Relaxed structures: AgAuCl4

Sheets with different numbers of layers were taken from layered AgAuCl4, stacked as in the bulk. Each sheet stands free in vacuum, and its atoms and in-plane lattice relaxed.

AgAuCl4 (C2/c), relaxed in HSE06+D3 (VASP):
{"group": "C2/c", "cell": {"a": 12.661, "b": 4.214, "c": 13.13, "beta": 118.52}, "sites": [["Ag", "4e", 0, 0.4999, 0.75], ["Au", "4a", 0, 0, 0], ["Cl", "8f", 0.1158, 0.0356, 0.4098], ["Cl", "8f", 0.1344, 0.3097, 0.6489]]}

AgAuCl4 (C2/c), relaxed in rVV10 (our DFT code):
{"group": "C2/c", "cell": {"a": 12.297, "b": 4.148, "c": 12.834, "beta": 116.21}, "sites": [["Ag", "4e", 0, 0.2565, 0.75], ["Au", "4d", 0.25, 0.25, 0.5], ["Cl", "8f", 0.037, 0.2688, 0.4091], ["Cl", "8f", 0.2437, 0.083, 0.8486]]}

A sheet of AgAuCl4 (C2/c), 1 layer, relaxed in HSE06+D3 (VASP):
12
Lattice="4.1832 0 0 0 13.1663 0 0 0 16.0933" pbc="T T F"
Cl 2.961 5.325 6.573
Cl 1.222 11.908 6.573
Cl 0.258 1.818 6.679
Cl 3.925 8.401 6.679
Au 0 0 8.047
Ag 2.09 3.292 8.047
Au 0 6.583 8.047
Ag 2.094 9.875 8.047
Cl 0.258 4.766 9.415
Cl 3.925 11.349 9.415
Cl 2.961 1.258 9.52
Cl 1.222 7.841 9.52

A sheet of AgAuCl4 (C2/c), 1 layer, relaxed in rVV10 (our DFT code):
12
Lattice="4.1014 0 0 0 13.2082 0 0 0 16.0933" pbc="T T F"
Cl 2.789 5.383 6.529
Cl 1.313 11.987 6.529
Cl 0.15 1.882 6.649
Cl 3.951 8.486 6.649
Au 0 0 8.047
Ag 2.01 3.302 8.047
Au 0 6.604 8.047
Ag 2.092 9.906 8.047
Cl 0.15 4.722 9.444
Cl 3.951 11.326 9.444
Cl 2.789 1.221 9.564
Cl 1.313 7.825 9.564

A sheet of AgAuCl4 (C2/c), 1 layer, relaxed in r2SCAN+D3(BJ) (our DFT code):
12
Lattice="4.0318 0 0 0 13.0476 0 0 0 16.0933" pbc="T T F"
Cl 2.778 5.304 6.542
Cl 1.253 11.827 6.542
Cl 0.143 1.841 6.664
Cl 3.888 8.365 6.664
Au 0 0 8.047
Ag 1.963 3.262 8.047
Au 0 6.524 8.047
Ag 2.069 9.786 8.047
Cl 0.143 4.682 9.429
Cl 3.888 11.206 9.429
Cl 2.778 1.22 9.551
Cl 1.253 7.744 9.551

A sheet of AgAuCl4 (C2/c), 2 layers, relaxed in HSE06+D3 (VASP):
24
Lattice="4.1988 0 0 0 13.152 0 0 0 21.4212" pbc="T T F"
Cl 2.856 5.261 6.417
Cl 1.343 11.837 6.417
Cl 0.305 1.75 6.564
Cl 3.893 8.326 6.564
Au 4.112 6.476 7.892
Au 0.087 13.052 7.892
Ag 2.096 3.193 8.005
Ag 2.103 9.769 8.005
Cl 0.124 4.628 9.225
Cl 4.075 11.204 9.225
Cl 3.029 1.103 9.388
Cl 1.17 7.679 9.388
Cl 0.93 2.437 12.034
Cl 3.269 9.013 12.034
Cl 1.975 5.488 12.196
Cl 2.224 12.064 12.196
Ag 4.195 0.347 13.416
Ag 0.004 6.923 13.416
Au 2.186 3.64 13.529
Au 2.013 10.216 13.529
Cl 2.405 1.789 14.857
Cl 1.794 8.365 14.857
Cl 3.442 4.855 15.005
Cl 0.757 11.431 15.005

A sheet of AgAuCl4 (C2/c), 2 layers, relaxed in rVV10 (our DFT code):
24
Lattice="4.1004 0 0 0 13.2639 0 0 0 21.4212" pbc="T T F"
Cl 2.718 5.341 6.462
Cl 1.382 11.972 6.462
Cl 0.184 1.821 6.633
Cl 3.916 8.453 6.633
Au 4.038 6.535 7.992
Au 0.062 13.167 7.992
Ag 2.02 3.213 8.053
Ag 2.08 9.845 8.053
Cl 0.07 4.626 9.35
Cl 4.031 11.258 9.35
Cl 2.846 1.095 9.544
Cl 1.254 7.727 9.544
Cl 0.796 2.475 11.877
Cl 3.304 9.107 11.877
Cl 1.98 5.576 12.072
Cl 2.12 12.208 12.072
Ag 4.07 0.357 13.368
Au 2.113 3.666 13.429
Ag 0.03 6.989 13.368
Au 1.988 10.298 13.429
Cl 2.234 1.749 14.788
Cl 1.866 8.381 14.788
Cl 3.432 4.861 14.959
Cl 0.668 11.493 14.959

A sheet of AgAuCl4 (C2/c), 2 layers, relaxed in r2SCAN+D3(BJ) (our DFT code):
24
Lattice="4.0469 0 0 0 13.0711 0 0 0 21.4212" pbc="T T F"
Cl 2.702 5.24 6.436
Cl 1.345 11.776 6.436
Cl 0.194 1.772 6.6
Cl 3.853 8.307 6.6
Au 3.974 6.433 7.942
Au 0.072 12.969 7.942
Ag 1.983 3.153 8.036
Ag 2.064 9.689 8.036
Cl 0.063 4.568 9.289
Cl 3.983 11.103 9.289
Cl 2.857 1.08 9.477
Cl 1.19 7.615 9.477
Cl 0.833 2.438 11.944
Cl 3.214 8.974 11.944
Cl 1.96 5.486 12.132
Cl 2.087 12.021 12.132
Ag 4.006 0.365 13.385
Ag 0.041 6.9 13.385
Au 2.096 3.62 13.479
Au 1.951 10.156 13.479
Cl 2.217 1.746 14.821
Cl 1.83 8.282 14.821
Cl 3.368 4.813 14.985
Cl 0.679 11.349 14.985
